Pt3LiPd (P21/m)

This crystal was derived from Pt3Pd2 (R-3m; itself made from Pt by substitution) by replacing 50% of the Pd by Li in an ordered pattern, then rearranging the Li and Pd atoms into a pattern of space group P21/m.

VASP relaxed the cell in PBEsol, with PBE PAW potentials (Li_sv, Pd, Pt), a 520 eV cutoff, Gaussian smearing of 0.1 eV. That geometry also served for SCAN (VASP). A copy was also relaxed with the machine-learned potential PET-OMat-S.

Computing times, on virtual CPUs of a shared server
Method | k-points | One run
PBEsol (VASP) | 11×7×3 | 2.7 min on 2 CPUs
SCAN (VASP) | 11×7×3 | 5.9 min on 2 CPUs
PET-OMat-S | n/a | under 1 s on 1 CPU
One run is the wall time to compute the 10-atom cell from scratch, at fixed geometry with those k-points, plus any analysis of its bands, orbitals and charges, which differs between methods.

The density of states is a broadened average over interpolated bands, and can be 20% or more from the value at the Fermi level itself.

Property | PBEsol | PET-OMat-S | SCAN
Formation energy (eV/atom) | −0.279 | −0.315 | n/a
Volume per atom (Å³) | 14.29 | 14.88 | n/a
Bulk modulus (GPa) | n/a | 172 | n/a
Density of states within 0.4 eV of E_F (states/eV per atom) | 0.85 | n/a | 0.77

It has no band gap in PBEsol, and the states at the Fermi level are mainly Pt d and Pd d.

At 0 K, PET-OMat-S finds no imaginary vibration in a supercell of 80 atoms. In PBEsol another ordering, of space group P2/m, lies 22 meV/atom lower.

data_Pt3LiPd
_symmetry_space_group_name_H-M 'P21/m'
_symmetry_Int_Tables_number 11
_cell_length_a 4.663
_cell_length_b 2.717
_cell_length_c 11.4
_cell_angle_alpha 90
_cell_angle_beta 98.3
_cell_angle_gamma 90
loop_
_atom_site_label
_atom_site_fract_x
_atom_site_fract_y
_atom_site_fract_z
Li1 0.1498 0.75 0.1996
Pd1 0.6489 0.25 0.1992
Pt1 0.0489 0.25 0.3914
Pt2 0.4494 0.25 0.6025
Pt3 0.2491 0.25 0.0008